Relaxed structures: SrTlSCl

In SrTlSCl, a fraction x of the Sr atoms was replaced by Ba. Every composition used one cell of 12 atoms with 3 of these sites, and the atoms and the lattice relaxed.

SrTlSCl (started in R3m), relaxed in optPBE-vdW (VASP):
{"group": "Cm", "cell": {"a": 7.475, "b": 4.315, "c": 8.28, "beta": 107.52}, "sites": [["Cl", "2a", 0.2901, 0.5, 0.3703], ["S", "2a", 0.0933, 0.5, 0.78], ["Sr", "2a", 0.1926, 0, 0.5778], ["Tl", "2a", 0.0035, 0, 0.0103]]}

SrTlSCl (started in R3m), relaxed in sX-LDA (VASP):
{"group": "Cm", "cell": {"a": 7.306, "b": 4.215, "c": 8.032, "beta": 107.67}, "sites": [["Cl", "2a", 0.2105, 0, 0.6315], ["S", "2a", 0.4057, 0, 0.217], ["Sr", "2a", 0.3086, 0.5, 0.4256], ["Tl", "2a", 0.4958, 0.5, 0.9874]]}

SrTlSCl (started in R3m), relaxed in LDA (SIESTA):
{"group": "Cm", "cell": {"a": 7.268, "b": 4.194, "c": 7.824, "beta": 108.02}, "sites": [["Cl", "2a", 0.2863, 0.5, 0.3589], ["S", "2a", 0.0949, 0.5, 0.7852], ["Sr", "2a", 0.191, 0, 0.5734], ["Tl", "2a", 0.0073, 0, 0.021]]}

BaSr2Tl3S3Cl3 (Cm), relaxed in rVV10 (our DFT code):
{"group": "Cm", "cell": {"a": 7.557, "b": 13.087, "c": 8.099, "beta": 108.15}, "sites": [["Ba", "2a", 0.3151, 0.5, 0.4476], ["Cl", "2a", 0.2427, 0, 0.6387], ["Cl", "4b", 0.1984, 0.3179, 0.6396], ["S", "2a", 0.3991, 0, 0.2135], ["S", "4b", 0.4072, 0.3334, 0.2137], ["Sr", "4b", 0.3057, 0.1671, 0.4155], ["Tl", "2a", 0.4925, 0.5, 0.9862], ["Tl", "4b", 0.4947, 0.1652, 0.9803]]}

BaSr2Tl3S3Cl3 (Cm), relaxed in optPBE-vdW (VASP):
{"group": "Cm", "cell": {"a": 7.594, "b": 13.151, "c": 8.282, "beta": 107.8}, "sites": [["Ba", "2a", 0.1869, 0, 0.559], ["Cl", "2a", 0.2622, 0.5, 0.3675], ["Cl", "4b", 0.3026, 0.1807, 0.3669], ["S", "2a", 0.1001, 0.5, 0.7839], ["S", "4b", 0.0919, 0.1674, 0.7839], ["Sr", "4b", 0.1949, 0.3331, 0.5855], ["Tl", "2a", 0.0046, 0, 0.0072], ["Tl", "4b", 0.0029, 0.3346, 0.0126]]}

BaSr2Tl3S3Cl3 (Cm), relaxed in sX-LDA (VASP):
{"group": "Cm", "cell": {"a": 7.422, "b": 12.835, "c": 8.037, "beta": 108.1}, "sites": [["Ba", "2a", 0.3161, 0.5, 0.4496], ["Cl", "2a", 0.2422, 0, 0.6338], ["Cl", "4b", 0.197, 0.3177, 0.635], ["S", "2a", 0.3999, 0, 0.2129], ["S", "4b", 0.4062, 0.334, 0.2131], ["Sr", "4b", 0.3061, 0.1671, 0.4159], ["Tl", "2a", 0.4939, 0.5, 0.9917], ["Tl", "4b", 0.4954, 0.1654, 0.9843]]}

BaSr2Tl3S3Cl3 (Cm), relaxed in LDA (SIESTA):
{"group": "Cm", "cell": {"a": 7.381, "b": 12.788, "c": 7.821, "beta": 108.37}, "sites": [["Ba", "2a", 0.1823, 0, 0.5441], ["Cl", "2a", 0.2513, 0.5, 0.3573], ["Cl", "4b", 0.3022, 0.1843, 0.3557], ["S", "2a", 0.1003, 0.5, 0.7898], ["S", "4b", 0.0948, 0.165, 0.7894], ["Sr", "4b", 0.1944, 0.3328, 0.5854], ["Tl", "2a", 0.0083, 0, 0.0164], ["Tl", "4b", 0.0068, 0.3347, 0.0234]]}

Ba2SrTl3S3Cl3 (Cm), relaxed in rVV10 (our DFT code):
{"group": "Cm", "cell": {"a": 7.691, "b": 13.313, "c": 8.099, "beta": 108.49}, "sites": [["Ba", "4b", 0.4777, 0.3337, 0.4342], ["Cl", "2a", 0.3562, 0.5, 0.6447], ["Cl", "4b", 0.394, 0.1536, 0.6441], ["S", "2a", 0.0778, 0, 0.2092], ["S", "4b", 0.0657, 0.3346, 0.2094], ["Sr", "2a", 0.4711, 0, 0.4106], ["Tl", "2a", 0.1617, 0.5, 0.9789], ["Tl", "4b", 0.16, 0.1677, 0.9829]]}

Ba2SrTl3S3Cl3 (Cm), relaxed in optPBE-vdW (VASP):
{"group": "Cm", "cell": {"a": 7.722, "b": 13.368, "c": 8.29, "beta": 108.1}, "sites": [["Ba", "4b", 0.3571, 0.1664, 0.5703], ["Cl", "2a", 0.4775, 0, 0.3623], ["Cl", "4b", 0.4427, 0.3454, 0.3627], ["S", "2a", 0.2547, 0, 0.7879], ["S", "4b", 0.2666, 0.3352, 0.7878], ["Sr", "2a", 0.3626, 0.5, 0.5896], ["Tl", "2a", 0.1699, 0.5, 0.0145], ["Tl", "4b", 0.1706, 0.1674, 0.0099]]}

Ba2SrTl3S3Cl3 (Cm), relaxed in sX-LDA (VASP):
{"group": "Cm", "cell": {"a": 7.561, "b": 13.06, "c": 8.021, "beta": 108.49}, "sites": [["Ba", "4b", 0.4786, 0.3338, 0.4361], ["Cl", "2a", 0.3538, 0.5, 0.6404], ["Cl", "4b", 0.3934, 0.1531, 0.6392], ["S", "2a", 0.0766, 0, 0.2087], ["S", "4b", 0.066, 0.3338, 0.209], ["Sr", "2a", 0.4712, 0, 0.41], ["Tl", "2a", 0.1619, 0.5, 0.9812], ["Tl", "4b", 0.161, 0.1678, 0.9877]]}

Ba2SrTl3S3Cl3 (Cm), relaxed in LDA (SIESTA):
{"group": "Cm", "cell": {"a": 7.524, "b": 13.021, "c": 7.798, "beta": 108.82}, "sites": [["Ba", "4b", 0.354, 0.1661, 0.5607], ["Cl", "2a", 0.4796, 0, 0.3498], ["Cl", "4b", 0.4355, 0.3485, 0.3515], ["S", "2a", 0.2577, 0, 0.7945], ["S", "4b", 0.2683, 0.3328, 0.7941], ["Sr", "2a", 0.3628, 0.5, 0.5925], ["Tl", "2a", 0.1727, 0.5, 0.0247], ["Tl", "4b", 0.175, 0.168, 0.0208]]}

BaTlSCl (R3m), relaxed in r2SCAN+rVV10 (our DFT code):
{"group": "R3m", "cell": {"a": 4.478, "c": 23.008}, "sites": [["Ba", "3a", 0, 0, 0.8085], ["Cl", "3a", 0, 0, 0.2162], ["S", "3a", 0, 0, 0.4013], ["Tl", "3a", 0, 0, 0.9946]]}

BaTlSCl (R3m), relaxed in rVV10 (our DFT code):
{"group": "R3m", "cell": {"a": 4.509, "c": 23.054}, "sites": [["Ba", "3a", 0, 0, 0.1914], ["Cl", "3a", 0, 0, 0.7832], ["S", "3a", 0, 0, 0.5983], ["Tl", "3a", 0, 0, 0.0065]]}

BaTlSCl (started in R3m), relaxed in optPBE-vdW (VASP):
{"group": "Cm", "cell": {"a": 7.839, "b": 4.526, "c": 8.314, "beta": 108.33}, "sites": [["Ba", "2a", 0.1924, 0, 0.5774], ["Cl", "2a", 0.2857, 0.5, 0.3572], ["S", "2a", 0.0972, 0.5, 0.7917], ["Tl", "2a", 0.0042, 0, 0.0123]]}

BaTlSCl (R3m), relaxed in LDA (SIESTA):
{"group": "R3m", "cell": {"a": 4.415, "c": 22.09}, "sites": [["Ba", "3a", 0, 0, 0.1907], ["Cl", "3a", 0, 0, 0.7812], ["S", "3a", 0, 0, 0.5996], ["Tl", "3a", 0, 0, 0.0079]]}
